Relaxed structures: Ni2Pd4Cu3In3

In Ni2Pd4Cu3In3, every Cu atom was replaced by Co or Au. Each began in the structure of Ni2Pd4Cu3In3, and the atoms and the lattice relaxed within its symmetry.

Ni2Pd4Co3In3 (P3m1), spin-polarized, unstable to distortion according to a learned potential, relaxed in PBEsol (VASP):
{"group": "P3m1", "cell": {"a": 4.286, "c": 10.691}, "sites": [["Co", "1b", "1/3", "2/3", 0.4925], ["Co", "1c", "2/3", "1/3", 0.429], ["Co", "1c", "2/3", "1/3", 0.9101], ["In", "1a", 0, 0, 0.3298], ["In", "1b", "1/3", "2/3", 0.0029], ["In", "1c", "2/3", "1/3", 0.67], ["Ni", "1a", 0, 0, 0.0744], ["Ni", "1a", 0, 0, 0.8462], ["Pd", "1a", 0, 0, 0.5801], ["Pd", "1b", "1/3", "2/3", 0.2547], ["Pd", "1b", "1/3", "2/3", 0.7555], ["Pd", "1c", "2/3", "1/3", 0.1548]]}

Ni2Pd4Au3In3 (P3m1), unstable to distortion according to a learned potential, relaxed in PBEsol (VASP):
{"group": "P3m1", "cell": {"a": 4.442, "c": 11.098}, "sites": [["Au", "1b", "1/3", "2/3", 0.509], ["Au", "1c", "2/3", "1/3", 0.4083], ["Au", "1c", "2/3", "1/3", 0.9106], ["In", "1a", 0, 0, 0.307], ["In", "1b", "1/3", "2/3", 0.0147], ["In", "1c", "2/3", "1/3", 0.6687], ["Ni", "1a", 0, 0, 0.0646], ["Ni", "1a", 0, 0, 0.8415], ["Pd", "1a", 0, 0, 0.5986], ["Pd", "1b", "1/3", "2/3", 0.2563], ["Pd", "1b", "1/3", "2/3", 0.7658], ["Pd", "1c", "2/3", "1/3", 0.1548]]}

Ni2Pd4Au3In3 (P3m1), held on the lattice of Ni2Pd4Cu3In3, relaxed in r2SCAN (VASP):
{"group": "P3m1", "cell": {"a": 4.365, "c": 10.692}, "sites": [["Au", "1b", "1/3", "2/3", 0.5081], ["Au", "1c", "2/3", "1/3", 0.4099], ["Au", "1c", "2/3", "1/3", 0.9109], ["In", "1a", 0, 0, 0.3113], ["In", "1b", "1/3", "2/3", 0.0126], ["In", "1c", "2/3", "1/3", 0.6679], ["Ni", "1a", 0, 0, 0.0677], ["Ni", "1a", 0, 0, 0.841], ["Pd", "1a", 0, 0, 0.5953], ["Pd", "1b", "1/3", "2/3", 0.2545], ["Pd", "1b", "1/3", "2/3", 0.7645], ["Pd", "1c", "2/3", "1/3", 0.1563]]}

Ni2Pd4Au3In3 (P3m1), held on the lattice of Ni2Pd4Cu3In3, relaxed in PBEsol (VASP):
{"group": "P3m1", "cell": {"a": 4.337, "c": 10.613}, "sites": [["Au", "1b", "1/3", "2/3", 0.5077], ["Au", "1c", "2/3", "1/3", 0.4104], ["Au", "1c", "2/3", "1/3", 0.9113], ["In", "1a", 0, 0, 0.3126], ["In", "1b", "1/3", "2/3", 0.0122], ["In", "1c", "2/3", "1/3", 0.668], ["Ni", "1a", 0, 0, 0.0685], ["Ni", "1a", 0, 0, 0.8402], ["Pd", "1a", 0, 0, 0.5939], ["Pd", "1b", "1/3", "2/3", 0.2544], ["Pd", "1b", "1/3", "2/3", 0.7637], ["Pd", "1c", "2/3", "1/3", 0.157]]}
